Relaxed structures: GaSc3N4

The Sc and Ga atoms of GaSc3N4 were arranged in different patterns on the sites that they share. All patterns used one cell of 16 atoms with 8 of these sites, and the atoms and the lattice relaxed.

GaSc3N4 (I4/mmm), relaxed in PBE (VASP):
{"group": "I4/mmm", "cell": {"a": 4.482, "c": 17.845}, "sites": [["Ga", "4e", 0, 0, 0.1258], ["N", "2a", 0, 0, 0], ["N", "2b", 0, 0, 0.5], ["N", "4e", 0, 0, 0.2489], ["N", "8g", 0, 0.5, 0.1252], ["Sc", "4c", 0, 0.5, 0], ["Sc", "4d", 0, 0.5, 0.25], ["Sc", "4e", 0, 0, 0.375]]}

GaSc3N4 (Imma), relaxed in PBE (VASP):
{"group": "Imma", "cell": {"a": 4.488, "b": 4.508, "c": 17.684}, "sites": [["Ga", "4e", 0, 0.25, 0.6887], ["N", "4e", 0, 0.25, 0.0629], ["N", "4e", 0, 0.25, 0.3126], ["N", "4e", 0, 0.25, 0.5649], ["N", "4e", 0, 0.25, 0.8079], ["Sc", "4e", 0, 0.25, 0.1897], ["Sc", "4e", 0, 0.25, 0.436], ["Sc", "4e", 0, 0.25, 0.935]]}
